Relaxed structures: Cu5AuAg2In6Sn2

Biaxial strain was applied to Cu5AuAg2In6Sn2 in the (010) plane. Positive strain is tensile. Indices refer to the conventional cell of the ordered crystal (Fmm2). The atoms and the rest of the lattice relaxed, so that the only stress is the imposed one.

Cu5AuAg2In6Sn2 (Fmm2), relaxed in r2SCAN (VASP):
{"group": "Fmm2", "cell": {"a": 7.22, "b": 8.452, "c": 20.04}, "sites": [["Ag", "8d", 0.2127, 0, 0.5377], ["Au", "4a", 0, 0, 0.7892], ["Cu", "4a", 0, 0, 0.2866], ["Cu", "8b", 0.25, 0.25, 0.4572], ["Cu", "8c", 0, 0.2425, 0.2129], ["In", "4a", 0, 0, 0.4181], ["In", "4a", 0, 0, 0.9332], ["In", "8c", 0, 0.2279, 0.0771], ["In", "8d", 0.245, 0, 0.178], ["Sn", "8b", 0.25, 0.25, 0.3236]]}

Cu5AuAg2In6Sn2 (Fmm2), relaxed in PBEsol (VASP):
{"group": "Fmm2", "cell": {"a": 7.111, "b": 8.391, "c": 19.983}, "sites": [["Ag", "8d", 0.2115, 0, 0.5377], ["Au", "4a", 0, 0, 0.7891], ["Cu", "4a", 0, 0, 0.2864], ["Cu", "8b", 0.25, 0.25, 0.4579], ["Cu", "8c", 0, 0.2428, 0.2126], ["In", "4a", 0, 0, 0.4181], ["In", "4a", 0, 0, 0.9327], ["In", "8c", 0, 0.2268, 0.0769], ["In", "8d", 0.247, 0, 0.1775], ["Sn", "8b", 0.25, 0.25, 0.3242]]}

Cu5AuAg2In6Sn2 (Fmm2), -1.2% biaxial strain in the (010) plane, relaxed in r2SCAN (VASP):
{"group": "Fmm2", "cell": {"a": 7.133, "b": 8.563, "c": 19.799}, "sites": [["Ag", "8d", 0.2126, 0, 0.5377], ["Au", "4a", 0, 0, 0.7892], ["Cu", "4a", 0, 0, 0.286], ["Cu", "8b", 0.25, 0.25, 0.4583], ["Cu", "8c", 0, 0.2427, 0.213], ["In", "4a", 0, 0, 0.4178], ["In", "4a", 0, 0, 0.9334], ["In", "8c", 0, 0.2287, 0.0764], ["In", "8d", 0.2446, 0, 0.1776], ["Sn", "8b", 0.25, 0.25, 0.3238]]}

Cu5AuAg2In6Sn2 (Fmm2), -1.2% biaxial strain in the (010) plane, relaxed in PBEsol (VASP):
{"group": "Fmm2", "cell": {"a": 7.024, "b": 8.501, "c": 19.744}, "sites": [["Ag", "8d", 0.2118, 0, 0.5377], ["Au", "4a", 0, 0, 0.7892], ["Cu", "4a", 0, 0, 0.2858], ["Cu", "8b", 0.25, 0.25, 0.4586], ["Cu", "8c", 0, 0.243, 0.2128], ["In", "4a", 0, 0, 0.4178], ["In", "4a", 0, 0, 0.933], ["In", "8c", 0, 0.2278, 0.0764], ["In", "8d", 0.2466, 0, 0.1772], ["Sn", "8b", 0.25, 0.25, 0.3243]]}

Cu5AuAg2In6Sn2 (Fmm2), +1.2% biaxial strain in the (010) plane, relaxed in r2SCAN (VASP):
{"group": "Fmm2", "cell": {"a": 7.306, "b": 8.341, "c": 20.28}, "sites": [["Ag", "8d", 0.2128, 0, 0.5376], ["Au", "4a", 0, 0, 0.7893], ["Cu", "4a", 0, 0, 0.2871], ["Cu", "8b", 0.25, 0.25, 0.4563], ["Cu", "8c", 0, 0.2423, 0.2128], ["In", "4a", 0, 0, 0.4182], ["In", "4a", 0, 0, 0.9329], ["In", "8c", 0, 0.227, 0.0778], ["In", "8d", 0.246, 0, 0.1784], ["Sn", "8b", 0.25, 0.25, 0.3235]]}

Cu5AuAg2In6Sn2 (Fmm2), +1.2% biaxial strain in the (010) plane, relaxed in PBEsol (VASP):
{"group": "Fmm2", "cell": {"a": 7.195, "b": 8.274, "c": 20.224}, "sites": [["Ag", "8d", 0.211, 0, 0.5377], ["Au", "4a", 0, 0, 0.7891], ["Cu", "4a", 0, 0, 0.287], ["Cu", "8b", 0.25, 0.25, 0.4569], ["Cu", "8c", 0, 0.2425, 0.2124], ["In", "4a", 0, 0, 0.4183], ["In", "4a", 0, 0, 0.9325], ["In", "8c", 0, 0.2255, 0.0776], ["In", "8d", 0.2478, 0, 0.1779], ["Sn", "8b", 0.25, 0.25, 0.3241]]}

Cu5AuAg2In6Sn2 (Fmm2), +2.4% biaxial strain in the (010) plane, relaxed in r2SCAN (VASP):
{"group": "Fmm2", "cell": {"a": 7.393, "b": 8.232, "c": 20.521}, "sites": [["Ag", "8d", 0.2136, 0, 0.5374], ["Au", "4a", 0, 0, 0.7894], ["Cu", "4a", 0, 0, 0.2878], ["Cu", "8b", 0.25, 0.25, 0.4548], ["Cu", "8c", 0, 0.242, 0.2128], ["In", "4a", 0, 0, 0.4184], ["In", "4a", 0, 0, 0.9326], ["In", "8c", 0, 0.2265, 0.0787], ["In", "8d", 0.2468, 0, 0.1789], ["Sn", "8b", 0.25, 0.25, 0.3232]]}

Cu5AuAg2In6Sn2 (Fmm2), +2.4% biaxial strain in the (010) plane, relaxed in PBEsol (VASP):
{"group": "Fmm2", "cell": {"a": 7.28, "b": 8.162, "c": 20.464}, "sites": [["Ag", "8d", 0.2106, 0, 0.5376], ["Au", "4a", 0, 0, 0.7891], ["Cu", "4a", 0, 0, 0.2877], ["Cu", "8b", 0.25, 0.25, 0.4558], ["Cu", "8c", 0, 0.242, 0.2122], ["In", "4a", 0, 0, 0.4185], ["In", "4a", 0, 0, 0.9323], ["In", "8c", 0, 0.224, 0.0782], ["In", "8d", 0.2487, 0, 0.1783], ["Sn", "8b", 0.25, 0.25, 0.324]]}

Cu5AuAg2In6Sn2 (Fmm2), +2.4% biaxial strain in the (010) plane, other dimensions held, relaxed in r2SCAN (VASP):
{"group": "Fmm2", "cell": {"a": 7.393, "b": 8.454, "c": 20.521}, "sites": [["Ag", "8d", 0.2175, 0, 0.537], ["Au", "4a", 0, 0, 0.7888], ["Cu", "4a", 0, 0, 0.2873], ["Cu", "8b", 0.25, 0.25, 0.4557], ["Cu", "8c", 0, 0.2416, 0.2138], ["In", "4a", 0, 0, 0.4186], ["In", "4a", 0, 0, 0.9321], ["In", "8c", 0, 0.2311, 0.0785], ["In", "8d", 0.2452, 0, 0.1787], ["Sn", "8b", 0.25, 0.25, 0.323]]}

Cu5AuAg2In6Sn2 (Fmm2), +2.4% biaxial strain in the (010) plane, other dimensions held, relaxed in PBEsol (VASP):
{"group": "Fmm2", "cell": {"a": 7.28, "b": 8.39, "c": 20.464}, "sites": [["Ag", "8d", 0.2139, 0, 0.5372], ["Au", "4a", 0, 0, 0.7887], ["Cu", "4a", 0, 0, 0.2872], ["Cu", "8b", 0.25, 0.25, 0.4566], ["Cu", "8c", 0, 0.2419, 0.2132], ["In", "4a", 0, 0, 0.4186], ["In", "4a", 0, 0, 0.932], ["In", "8c", 0, 0.2283, 0.0779], ["In", "8d", 0.2473, 0, 0.1782], ["Sn", "8b", 0.25, 0.25, 0.3237]]}
